Ti2TaIn (P4/mmm)

This crystal was modelled from Ti2TaZn (P4/mmm) by replacing Zn by In.

Method
Structure relaxed by PBEsol in our DFT code. Relaxed separately: the machine-learned potential PET-OMat-S.

Computing times, on virtual CPUs of a shared Intel Xeon server
Method | k-points | One run
PBEsol (our DFT code) | 12×12×6 | 63 s on 1 CPU
OFR2 (VASP) | 12×12×6 | not given
r2SCAN (our DFT code) | 12×12×6 | 49 s on 1 CPU
HSE06 (our DFT code) | 10×10×5 | 78 s on 4 CPUs
PET-OMat-S | n/a | under 1 s on 1 CPU
PBEsol+DMFT (w2dynamics) | 16×16×8 | not given
One run is the wall time to compute the 4-atom cell from scratch, at fixed geometry with those k-points, plus any analysis of its bands, orbitals and charges, which differs between methods. DMFT's k-points and times are for primitive cells, which can have fewer atoms, and one run covers its bands and all the iterations of its loop.

The plasma energy is the unscreened one, from the bands' slopes on the Fermi surface, which was sampled on a fine grid of its own, and not on the k-mesh. It is not the plasmon's energy, which is shifted by transitions between bands. Among metals that have been measured, Drude fits to optical data mostly come within 10% of such values for simple and noble metals. They are up to about 40% lower for transition metals and their compounds, and lower still for strongly correlated ones. The mean over directions is a root mean square, and can be far from the value in any one direction: here the values in the basal plane and along c differ by a factor of up to 1.5. Spin-orbit coupling can matter with Ta: in tests on metals with 5d elements, it lowered the plasma energy by 5% typically and 17% at most. The product ρλ of resistivity and mean free path follows from the Fermi surface alone, which was sampled on a fine grid of its own, and not on the k-mesh. It assumes one mean free path λ for all electrons, and gives neither ρ nor λ by itself. The smaller it is, the less resistivity a thin film's or wire's surfaces add. As a guide to real films it is rough: among metals that have been measured, fits to resistivity against thickness match it for some, and are larger for most, at times tenfold. The mean over directions is a harmonic one, and can be far from the value in any one direction: here the values in the basal plane and along c differ by a factor of up to 2.1. Spin-orbit coupling can matter with Ta: in tests on W and Pt, it raised ρλ by 10 to 25%.

Structure
Tetragonal, P4/mmm (No. 123), with a = 3.323 Å, c = 6.436 Å
Ti 2g (0, 0, 0.228)
In 1d (1/2, 1/2, 1/2)
Ta 1c (1/2, 1/2, 0)

Properties
Formation energy (eV/atom): PBEsol gives −0.169, PET-OMat-S gives −0.140
Volume per atom (Å³): PBEsol gives 17.76, PET-OMat-S gives 18.55
Drude plasma energy (mean over directions), in eV: PBEsol gives 4.39
Resistivity times mean free path, ρλ (mean over directions), in 10⁻¹⁶ Ω m²: PBEsol gives 10.32

It has no band gap in PBEsol, and the states at the Fermi level are mainly Ti d and Ta d. It has none in HSE06 either. Dynamical mean-field theory (PBEsol+DMFT in w2dynamics; U = 3.7 eV and J = 0.57 eV on Ti d) describes the paramagnet at 600 K. Such results depend on U and J. The paramagnet is a Fermi liquid. It has a mass enhancement of 1.1 and no large unscreened d moment.

Stability
At 0 K, PBEsol finds no imaginary vibration in a supercell of 128 atoms.